Relaxed structures: In3GaTe2Se2

The amount of I in In3GaTe2Se2 was varied, by putting it in place of one Te atom (next to 3 In) in cells of 32 and 16 atoms. In each cell the atoms and the lattice relaxed.

In3GaTe2Se2 (P3m1), relaxed in PBE+D3(BJ) (GPAW):
{"group": "P3m1", "cell": {"a": 4.104, "c": 16.892}, "sites": [["Ga", "1a", 0, 0, 0.1683], ["In", "1a", 0, 0, 0.3226], ["In", "1c", "2/3", "1/3", 0.6685], ["In", "1c", "2/3", "1/3", 0.8337], ["Se", "1a", 0, 0, 0.5949], ["Se", "1a", 0, 0, 0.9074], ["Te", "1c", "2/3", "1/3", 0.093], ["Te", "1c", "2/3", "1/3", 0.4116]]}

I substituting for Te (next to 3 In) in In3GaTe2Se2 (P3m1), 12.5% I, relaxed in PBE+D3(BJ) (GPAW):
{"group": "P3m1", "cell": {"a": 8.215, "c": 16.984}, "sites": [["Ga", "1c", "2/3", "1/3", 0.1672], ["Ga", "3d", 0.1674, 0.3347, 0.1645], ["I", "1a", 0, 0, 0.4085], ["In", "1a", 0, 0, 0.6705], ["In", "1a", 0, 0, 0.8351], ["In", "1c", "2/3", "1/3", 0.3215], ["In", "3d", 0.0003, 0.5001, 0.8348], ["In", "3d", 0.0004, 0.5002, 0.6701], ["In", "3d", 0.1799, 0.3598, 0.3192], ["Se", "1c", "2/3", "1/3", 0.5966], ["Se", "1c", "2/3", "1/3", 0.9082], ["Se", "3d", 0.1665, 0.3331, 0.5966], ["Se", "3d", 0.1668, 0.3336, 0.9084], ["Te", "1a", 0, 0, 0.0925], ["Te", "3d", 0.5009, 0.0018, 0.091], ["Te", "3d", 0.5021, 0.0042, 0.4153]]}

I substituting for Te (next to 3 In) in In3GaTe2Se2 (P3m1), 25% I, relaxed in PBE+D3(BJ) (GPAW):
16
Lattice="2.023 -3.5497 0.0486 -4.0453 0.0003 -0.0004 -0.0034 0.4693 -33.9768" pbc="T T T"
Se -2.028 -3.08 -32.4
In -0.006 -1.866 -31.153
In -0.006 -1.843 -28.365
Se -2.029 -3.019 -27.086
Te -0.011 -1.789 -24.003
In -2.034 -2.965 -22.465
Ga -2.036 -2.932 -19.862
Te -0.013 -1.721 -18.591
Se -2.045 -2.9 -15.434
In -0.022 -1.689 -14.185
In -0.023 -1.642 -11.398
Se -2.046 -2.819 -10.121
I -0.015 -1.543 -6.949
In -2.036 -2.813 -4.9
Ga -0.01 -2.516 -2.75
Te -2.032 -1.283 -1.4
